Relaxed structures: B48C11As

A second As atom was put on C sites at different distances from the first, in As-doped B4C. All runs used one cell of 60 atoms, in which the atoms and the lattice relaxed.

B48C11As (Cm), relaxed in r2SCAN:
{"group": "Cm", "cell": {"a": 10.383, "b": 11.246, "c": 8.809, "beta": 119.61}, "sites": [["As", "2a", 0.0155, 0, 0.7936], ["B", "2a", 0.0069, 0.5, 0.0042], ["B", "2a", 0.0942, 0.5, 0.3058], ["B", "2a", 0.0946, 0, 0.3102], ["B", "2a", 0.1687, 0.5, 0.8149], ["B", "2a", 0.1785, 0.5, 0.612], ["B", "2a", 0.1944, 0, 0.6123], ["B", "2a", 0.2069, 0, 0.8175], ["B", "2a", 0.4931, 0.5, 0.0145], ["B", "4b", 0.0933, 0.2434, 0.8067], ["B", "4b", 0.1714, 0.2481, 0.3127], ["B", "4b", 0.1842, 0.2492, 0.1149], ["B", "4b", 0.2368, 0.3709, 0.7497], ["B", "4b", 0.2433, 0.3764, 0.2498], ["B", "4b", 0.2435, 0.1222, 0.2473], ["B", "4b", 0.2543, 0.1287, 0.7459], ["B", "4b", 0.3275, 0.4101, 0.6328], ["B", "4b", 0.3329, 0.4182, 0.978], ["B", "4b", 0.3339, 0.3279, 0.4725], ["B", "4b", 0.3409, 0.1684, 0.4738], ["B", "4b", 0.3444, 0.3303, 0.1443], ["B", "4b", 0.3472, 0.1697, 0.1413], ["B", "4b", 0.3506, 0.083, 0.9774], ["B", "4b", 0.3534, 0.0808, 0.6409], ["B", "4b", 0.4288, 0.3628, 0.8765], ["B", "4b", 0.4388, 0.3786, 0.3696], ["B", "4b", 0.4391, 0.1219, 0.3658], ["B", "4b", 0.4473, 0.1274, 0.8676], ["B", "4b", 0.4997, 0.2509, 0.5019], ["C", "2a", 0.0065, 0.5, 0.8031], ["C", "2a", 0.0334, 0.5, 0.4218], ["C", "2a", 0.0371, 0, 0.4289], ["C", "2a", 0.1503, 0, 0.1903], ["C", "2a", 0.1533, 0.5, 0.1887], ["C", "4b", 0.0012, 0.2489, 0.3036], ["C", "4b", 0.0364, 0.2501, 0.9265], ["C", "4b", 0.1496, 0.2456, 0.6866]]}

B48C11As (Cm), relaxed in PBEsol:
{"group": "Cm", "cell": {"a": 10.343, "b": 11.224, "c": 8.789, "beta": 119.6}, "sites": [["As", "2a", 0.0158, 0, 0.7934], ["B", "2a", 0.0069, 0.5, 0.0036], ["B", "2a", 0.0944, 0.5, 0.3056], ["B", "2a", 0.0952, 0, 0.3104], ["B", "2a", 0.1687, 0.5, 0.815], ["B", "2a", 0.1781, 0.5, 0.6126], ["B", "2a", 0.1941, 0, 0.6121], ["B", "2a", 0.2076, 0, 0.8177], ["B", "2a", 0.493, 0.5, 0.0144], ["B", "4b", 0.0931, 0.2435, 0.8064], ["B", "4b", 0.1707, 0.2479, 0.3128], ["B", "4b", 0.1843, 0.2492, 0.1152], ["B", "4b", 0.2365, 0.3709, 0.7498], ["B", "4b", 0.243, 0.3764, 0.2497], ["B", "4b", 0.2434, 0.1222, 0.2472], ["B", "4b", 0.2541, 0.1289, 0.7458], ["B", "4b", 0.3273, 0.4103, 0.6326], ["B", "4b", 0.3325, 0.4184, 0.978], ["B", "4b", 0.3335, 0.3278, 0.4723], ["B", "4b", 0.3405, 0.1684, 0.4737], ["B", "4b", 0.3448, 0.3303, 0.1447], ["B", "4b", 0.3478, 0.17, 0.1417], ["B", "4b", 0.3505, 0.083, 0.9778], ["B", "4b", 0.3539, 0.0806, 0.6413], ["B", "4b", 0.4291, 0.3629, 0.8766], ["B", "4b", 0.4391, 0.3787, 0.3698], ["B", "4b", 0.4396, 0.122, 0.366], ["B", "4b", 0.4476, 0.1273, 0.8676], ["B", "4b", 0.4995, 0.2509, 0.5016], ["C", "2a", 0.0064, 0.5, 0.8029], ["C", "2a", 0.0332, 0.5, 0.4227], ["C", "2a", 0.0369, 0, 0.4298], ["C", "2a", 0.1508, 0, 0.189], ["C", "2a", 0.1537, 0.5, 0.1872], ["C", "4b", 0.001, 0.2487, 0.3033], ["C", "4b", 0.0363, 0.2502, 0.9275], ["C", "4b", 0.1498, 0.2455, 0.6854]]}

B24C5As (P1), close pair, relaxed in r2SCAN (doubtful: the cells may differ in a second way, such as a distortion that only some of them made, so their differences needn't come from the stated change):
60
Lattice="2.4849 5.7063 -4.5534 2.5004 -5.6918 -4.527 -8.9205 0.0121 0.0296" pbc="T T T"
As 3.058 0.065 -8.948
C -0.285 0.002 -8.735
B -1.624 0.021 -8.205
C -2.98 0.016 -7.715
B 0.563 -0.013 -7.327
B 2.378 -0.043 -7.16
B -2.96 1.421 -6.873
B 1.296 -1.512 -6.788
B -2.873 -1.368 -6.812
B 1.479 1.461 -6.802
B 2.987 -1.423 -6.116
B -1.387 3.761 -6.061
B -1.328 -3.721 -6.015
B -1.369 -1.901 -5.952
B -1.422 1.941 -6.011
B -4.368 3.811 -5.96
B -4.257 -3.782 -5.884
B -0.002 -0.891 -5.856
B -0.015 0.929 -5.939
B 2.983 1.056 -5.909
B -4.44 1.994 -5.915
B -4.303 -1.98 -5.839
B 1.695 4.346 -5.292
B 1.739 -4.113 -5.158
B -2.764 -4.325 -5.053
B 1.468 1.301 -5.105
B -2.888 1.423 -5.113
B -2.839 4.328 -5.116
B -2.809 -1.37 -5.05
B 1.528 -1.448 -5.017
B -6.369 -0.007 -4.556
B -1.985 2.866 -4.574
C -3.674 -2.864 -4.479
B -1.919 -2.846 -4.516
C 0.741 -0.053 -4.492
C -3.733 2.889 -4.547
C 1.65 -2.839 -4.184
C -2.811 0.041 -4.231
As 1.509 2.882 -4.095
B 0.312 -2.861 -3.661
B -4.16 0.017 -3.725
C -1.038 -2.88 -3.171
C -5.494 -0.008 -3.191
C -1.347 2.888 -3.169
B -4.477 -2.865 -2.967
B 0.012 0.032 -3.031
B -4.41 2.881 -2.955
B -1.842 0.046 -2.937
B -6.308 -2.834 -2.85
B 0.07 3.132 -2.843
B -6.11 2.842 -2.699
B -0.916 -1.415 -2.429
B -0.938 1.522 -2.392
B -5.392 -1.4 -2.341
B -5.316 1.382 -2.306
B -2.42 -0.965 -1.577
B 0.65 -0.876 -1.554
B 0.671 0.977 -1.55
B -2.396 1.054 -1.561
B -8.747 0.069 -0.066

B24C5As (P1), close pair, relaxed in PBEsol (doubtful: the cells may differ in a second way, such as a distortion that only some of them made, so their differences needn't come from the stated change):
60
Lattice="2.4795 5.6912 -4.5427 2.4935 -5.6725 -4.5118 -8.9 0.0108 0.0285" pbc="T T T"
As 3.039 0.071 -8.919
C -0.276 0.006 -8.713
B -1.623 0.028 -8.181
C -2.986 0.02 -7.693
B 0.559 -0.011 -7.308
B 2.363 -0.039 -7.137
B -2.951 1.419 -6.856
B 1.284 -1.505 -6.765
B -2.87 -1.354 -6.794
B 1.467 1.463 -6.783
B 2.979 -1.384 -6.066
B -1.327 -3.705 -6.001
B -1.417 1.937 -5.997
B -1.381 3.752 -6.049
B -4.25 -3.768 -5.866
B -1.371 -1.896 -5.938
B -0.017 0.922 -5.915
B 2.977 1.06 -5.9
B -4.426 1.99 -5.9
B -4.355 3.798 -5.943
B -4.296 -1.97 -5.818
B -0.008 -0.888 -5.834
B 1.692 4.337 -5.284
B 1.739 -4.102 -5.145
B 1.47 1.292 -5.086
B -2.881 1.421 -5.097
B -2.832 4.318 -5.103
B -2.759 -4.31 -5.039
B -2.805 -1.365 -5.031
B 1.506 -1.446 -4.996
B -6.352 -0.025 -4.553
B -1.978 2.862 -4.565
C -3.668 -2.856 -4.467
B -1.918 -2.837 -4.506
C 0.728 -0.051 -4.482
C -3.724 2.883 -4.537
C 1.655 -2.831 -4.173
C -2.794 0.044 -4.22
As 1.501 2.877 -4.08
B -4.15 0.019 -3.711
B 0.31 -2.861 -3.648
C -1.049 -2.874 -3.16
C -5.493 -0.011 -3.185
C -1.344 2.88 -3.158
B -4.462 -2.857 -2.963
B 0.017 0.034 -3.025
B -4.397 2.877 -2.956
B -1.831 0.047 -2.931
B -6.29 -2.826 -2.843
B 0.077 3.123 -2.808
B -6.094 2.837 -2.691
B -0.908 -1.412 -2.431
B -0.924 1.517 -2.389
B -5.377 -1.395 -2.337
B -5.305 1.374 -2.307
B -2.41 -0.964 -1.577
B 0.652 -0.876 -1.555
B 0.672 0.974 -1.555
B -2.385 1.058 -1.563
B -8.727 0.067 -0.07

B24C5As (Cm), middle pair, relaxed in r2SCAN (doubtful: the cells may differ in a second way, such as a distortion that only some of them made, so their differences needn't come from the stated change):
{"group": "Cm", "cell": {"a": 10.386, "b": 11.44, "c": 8.91, "beta": 119.33}, "sites": [["As", "2a", 0.0047, 0, 0.7879], ["As", "2a", 0.0304, 0.5, 0.4206], ["B", "2a", 0.0066, 0.5, 0.0109], ["B", "2a", 0.0857, 0, 0.2999], ["B", "2a", 0.1766, 0.5, 0.8309], ["B", "2a", 0.1859, 0.5, 0.362], ["B", "2a", 0.1876, 0.5, 0.6499], ["B", "2a", 0.1914, 0, 0.6116], ["B", "2a", 0.2013, 0, 0.8157], ["B", "2a", 0.4967, 0.5, 0.0279], ["B", "4b", 0.0934, 0.2493, 0.8076], ["B", "4b", 0.1661, 0.2495, 0.3074], ["B", "4b", 0.1824, 0.2522, 0.1111], ["B", "4b", 0.2382, 0.1264, 0.2449], ["B", "4b", 0.2434, 0.3779, 0.2398], ["B", "4b", 0.2492, 0.3686, 0.7549], ["B", "4b", 0.2513, 0.1271, 0.7467], ["B", "4b", 0.3096, 0.426, 0.5951], ["B", "4b", 0.3258, 0.33, 0.4618], ["B", "4b", 0.3349, 0.1728, 0.4714], ["B", "4b", 0.3413, 0.1726, 0.1351], ["B", "4b", 0.3414, 0.4211, 0.9917], ["B", "4b", 0.3471, 0.33, 0.1444], ["B", "4b", 0.3474, 0.0817, 0.9777], ["B", "4b", 0.3504, 0.0805, 0.6398], ["B", "4b", 0.427, 0.1421, 0.3556], ["B", "4b", 0.4371, 0.3642, 0.8909], ["B", "4b", 0.4393, 0.3791, 0.3673], ["B", "4b", 0.4456, 0.1252, 0.8681], ["B", "4b", 0.4967, 0.2565, 0.5049], ["C", "2a", 0.007, 0.5, 0.8089], ["C", "2a", 0.0356, 0, 0.426], ["C", "2a", 0.1572, 0, 0.1965], ["C", "2a", 0.1605, 0.5, 0.1806], ["C", "4b", 0.0359, 0.253, 0.9258], ["C", "4b", 0.1499, 0.246, 0.6882], ["C", "4b", 0.498, 0.255, 0.3003]]}

B24C5As (Cm), middle pair, relaxed in PBEsol (doubtful: the cells may differ in a second way, such as a distortion that only some of them made, so their differences needn't come from the stated change):
{"group": "Cm", "cell": {"a": 10.356, "b": 11.413, "c": 8.884, "beta": 119.33}, "sites": [["As", "2a", 0.0053, 0, 0.7872], ["As", "2a", 0.0304, 0.5, 0.4194], ["B", "2a", 0.0067, 0.5, 0.0108], ["B", "2a", 0.0802, 0, 0.2937], ["B", "2a", 0.176, 0.5, 0.8318], ["B", "2a", 0.187, 0.5, 0.6503], ["B", "2a", 0.1896, 0.5, 0.3651], ["B", "2a", 0.1913, 0, 0.6107], ["B", "2a", 0.2019, 0, 0.8154], ["B", "2a", 0.4969, 0.5, 0.0276], ["B", "4b", 0.0937, 0.2492, 0.8077], ["B", "4b", 0.1656, 0.2494, 0.3075], ["B", "4b", 0.1824, 0.252, 0.1113], ["B", "4b", 0.2381, 0.1262, 0.2449], ["B", "4b", 0.243, 0.3778, 0.24], ["B", "4b", 0.2486, 0.3686, 0.7547], ["B", "4b", 0.2515, 0.1272, 0.7464], ["B", "4b", 0.3096, 0.4255, 0.5971], ["B", "4b", 0.3257, 0.33, 0.4618], ["B", "4b", 0.3349, 0.1727, 0.4715], ["B", "4b", 0.341, 0.4211, 0.9914], ["B", "4b", 0.3417, 0.1729, 0.1352], ["B", "4b", 0.3472, 0.3301, 0.1447], ["B", "4b", 0.3474, 0.0818, 0.9778], ["B", "4b", 0.3513, 0.0803, 0.64], ["B", "4b", 0.4271, 0.1425, 0.3555], ["B", "4b", 0.4373, 0.3644, 0.8918], ["B", "4b", 0.4392, 0.3794, 0.3674], ["B", "4b", 0.4459, 0.125, 0.868], ["B", "4b", 0.497, 0.2567, 0.505], ["C", "2a", 0.0066, 0.5, 0.8084], ["C", "2a", 0.0354, 0, 0.4263], ["C", "2a", 0.1579, 0, 0.1952], ["C", "2a", 0.1608, 0.5, 0.1804], ["C", "4b", 0.0354, 0.2529, 0.9264], ["C", "4b", 0.1506, 0.2459, 0.6874], ["C", "4b", 0.4979, 0.2553, 0.3001]]}

B24C5As (Cm), far pair, relaxed in r2SCAN:
{"group": "Cm", "cell": {"a": 10.674, "b": 11.325, "c": 8.854, "beta": 120.48}, "sites": [["As", "2a", 0.0189, 0.5, 0.7933], ["As", "2a", 0.0189, 0, 0.7932], ["B", "2a", 0.0944, 0, 0.311], ["B", "2a", 0.0945, 0.5, 0.3111], ["B", "2a", 0.1882, 0, 0.607], ["B", "2a", 0.1883, 0.5, 0.607], ["B", "2a", 0.2036, 0.5, 0.8164], ["B", "2a", 0.2037, 0, 0.8164], ["B", "2a", 0.4997, 0, 0.0178], ["B", "2a", 0.4997, 0.5, 0.0177], ["B", "4b", 0.0921, 0.2496, 0.8081], ["B", "4b", 0.172, 0.25, 0.3105], ["B", "4b", 0.1839, 0.25, 0.113], ["B", "4b", 0.2434, 0.3772, 0.2478], ["B", "4b", 0.2434, 0.1228, 0.2477], ["B", "4b", 0.2481, 0.3689, 0.7462], ["B", "4b", 0.2482, 0.1311, 0.7461], ["B", "4b", 0.3332, 0.0905, 0.6303], ["B", "4b", 0.3332, 0.4094, 0.6304], ["B", "4b", 0.3368, 0.3284, 0.471], ["B", "4b", 0.3369, 0.1715, 0.4709], ["B", "4b", 0.3431, 0.3303, 0.1418], ["B", "4b", 0.3432, 0.1698, 0.1418], ["B", "4b", 0.3449, 0.4161, 0.9802], ["B", "4b", 0.345, 0.0839, 0.9802], ["B", "4b", 0.435, 0.3634, 0.877], ["B", "4b", 0.4352, 0.1365, 0.8769], ["B", "4b", 0.4375, 0.3783, 0.3681], ["B", "4b", 0.4376, 0.1218, 0.3681], ["B", "4b", 0.4987, 0.25, 0.5036], ["C", "2a", 0.032, 0.5, 0.4231], ["C", "2a", 0.0321, 0, 0.423], ["C", "2a", 0.1538, 0.5, 0.1961], ["C", "2a", 0.1538, 0, 0.1961], ["C", "4b", 0.0344, 0.25, 0.926], ["C", "4b", 0.1496, 0.25, 0.6905], ["C", "4b", 0.499, 0.2501, 0.3041]]}

B24C5As (Cm), far pair, relaxed in PBEsol:
{"group": "Cm", "cell": {"a": 10.662, "b": 11.294, "c": 8.832, "beta": 120.57}, "sites": [["As", "2a", 0.0195, 0, 0.7933], ["As", "2a", 0.0195, 0.5, 0.7935], ["B", "2a", 0.0951, 0, 0.3115], ["B", "2a", 0.0953, 0.5, 0.3118], ["B", "2a", 0.1876, 0, 0.6067], ["B", "2a", 0.1877, 0.5, 0.6067], ["B", "2a", 0.2042, 0.5, 0.8164], ["B", "2a", 0.2043, 0, 0.8163], ["B", "2a", 0.4997, 0.5, 0.018], ["B", "2a", 0.4997, 0, 0.0181], ["B", "4b", 0.0919, 0.2495, 0.808], ["B", "4b", 0.1711, 0.25, 0.3106], ["B", "4b", 0.1838, 0.25, 0.1129], ["B", "4b", 0.2434, 0.1229, 0.2476], ["B", "4b", 0.2434, 0.3771, 0.2477], ["B", "4b", 0.2479, 0.369, 0.746], ["B", "4b", 0.248, 0.131, 0.7459], ["B", "4b", 0.3331, 0.0898, 0.63], ["B", "4b", 0.3331, 0.41, 0.6301], ["B", "4b", 0.3369, 0.3284, 0.471], ["B", "4b", 0.3369, 0.1715, 0.4709], ["B", "4b", 0.3432, 0.3301, 0.1419], ["B", "4b", 0.3432, 0.1699, 0.1418], ["B", "4b", 0.3448, 0.4163, 0.9805], ["B", "4b", 0.3449, 0.0837, 0.9805], ["B", "4b", 0.4351, 0.3638, 0.8771], ["B", "4b", 0.4352, 0.1362, 0.8771], ["B", "4b", 0.4376, 0.1218, 0.368], ["B", "4b", 0.4376, 0.3781, 0.3681], ["B", "4b", 0.4988, 0.25, 0.5039], ["C", "2a", 0.0315, 0, 0.4234], ["C", "2a", 0.0315, 0.5, 0.4235], ["C", "2a", 0.1544, 0, 0.1955], ["C", "2a", 0.1545, 0.5, 0.1956], ["C", "4b", 0.0339, 0.2499, 0.9266], ["C", "4b", 0.1502, 0.25, 0.6899], ["C", "4b", 0.4988, 0.25, 0.3039]]}
